BaTiPb2O6 (F-43m)

BaTiPb2O6 was modelled from SrTiPb2O6 (F-43m; itself made from Sr2TiSnO6 by substitution) by replacing Sr by Ba.

VASP relaxed the cell in HSE06, with PBE PAW potentials (O, Ti_sv, Ba_sv_GW, Pb_d), a 520 eV cutoff, Gaussian smearing of 0.02 eV, 25% exact exchange screened at 0.2 1/Å, and energies, forces and stresses corrected to twice the k-points along each axis by r2SCAN's change. That geometry also served for local-orbital PBEsol+U (SIESTA; U = 3.5 eV on Ti 3d). A copy was also relaxed with r2SCAN (VASP) and the machine-learned potential SevenNet-0.

Computing times, on virtual CPUs of a shared Intel Xeon server
Method | k-points | One run
HSE06 (VASP) | 3×3×3 | not given
r2SCAN (VASP) | 6×6×6 | not given
PBEsol+U (SIESTA) | 6×6×6 | 2 min on 4 CPUs
MS2 (GPAW) | 6×6×6 | not given
revPBE0 (VASP) | 3×3×3 | not given
SevenNet-0 | n/a | under 1 s on 1 CPU
One run is the wall time to compute the 10-atom cell from scratch, at fixed geometry with those k-points, plus any analysis of its bands, orbitals and charges, which differs between methods. Semilocal runs correct the energies, forces and stresses of HSE06 (VASP) for a coarse k-mesh, and a single run's time leaves them out.

A machine-learned potential finds that this structure, once disturbed, distorts and gains at least 26 meV per atom. Spin-orbit coupling is left out of the properties listed below, though the crystal holds Pb. The HSE06 k-mesh is coarse, which can put its gap about 0.05 eV off.

data_BaTiPb2O6
_symmetry_space_group_name_H-M 'F-43m'
_symmetry_Int_Tables_number 216
_cell_length_a 8.183
_cell_length_b 8.183
_cell_length_c 8.183
_cell_angle_alpha 90
_cell_angle_beta 90
_cell_angle_gamma 90
loop_
_atom_site_label
_atom_site_fract_x
_atom_site_fract_y
_atom_site_fract_z
O1 0 0 0.2611
Ti1 0 0 0.5
Ba1 0.25 0.25 0.75
Pb1 0.25 0.25 0.25
Pb2 0 0 0

Ti has 6 O at 1.96 Å.

Property | HSE06 | r2SCAN | PBEsol+U | SevenNet-0
Band gap (eV) | 3.20 | 2.03 | 1.58 | n/a
Formation energy (eV/atom) | −2.038 | −2.232 | n/a | −2.004
Volume per atom (Å³) | 13.70 | 13.90 | n/a | 14.31
Harmonic-mean electron mass (m_e) | 0.361 | 0.363 | n/a | n/a

At 0 K, SevenNet-0 finds it unstable, with imaginary vibration at the zone centre (down to 126i cm⁻¹).